Relaxed structures: In2PSb

The amount of S in In2PSb was varied, by putting it in place of one Sb atom in cells of 36 and 16 atoms. In each cell the atoms and the lattice relaxed.

S substituting for Sb in In2PSb (P3m1), 11.1% S, relaxed in PBEsol (VASP):
{"group": "R3m", "cell": {"a": 13.094, "c": 21.473}, "sites": [["In", "3a", 0, 0, 0.1754], ["In", "3a", 0, 0, 0.5079], ["In", "3a", 0, 0, 0.8354], ["In", "9b", 0.2156, 0.1078, 0.6626], ["In", "9b", 0.2183, 0.1091, 0.9883], ["In", "9b", 0.2218, 0.1109, 0.3263], ["In", "18c", 0.0006, 0.3356, 0.8417], ["P", "9b", 0.2198, 0.1099, 0.5434], ["P", "9b", 0.2216, 0.1108, 0.208], ["P", "9b", 0.2216, 0.1108, 0.8694], ["S", "3a", 0, 0, 0.7069], ["Sb", "3a", 0, 0, 0.0434], ["Sb", "3a", 0, 0, 0.3775], ["Sb", "18c", 0.0041, 0.3342, 0.7099]]}

S substituting for Sb in In2PSb (P3m1), 25% S, relaxed in PBEsol (VASP):
16
Lattice="-4.3439 0.0021 -7.1349 4.3439 0.0021 -7.1349 4.3439 -7.5103 0.0022" pbc="T T T"
P 2.165 -6.282 -11.56
P 0 -2.507 -11.456
In 2.206 -3.762 -10.91
In 4.344 -7.501 -10.754
Sb 2.236 -3.736 -8.084
S 4.344 -7.496 -7.994
In 0 -2.447 -7.092
In 2.233 -6.28 -6.984
In 6.455 -6.28 -6.984
In 4.344 -2.469 -6.853
P 0 -2.485 -4.539
P 2.179 -6.284 -4.425
In 2.138 -3.764 -3.775
In 0 -0.019 -3.727
Sb 2.108 -3.738 -0.949
Sb 0 -0.009 -0.919
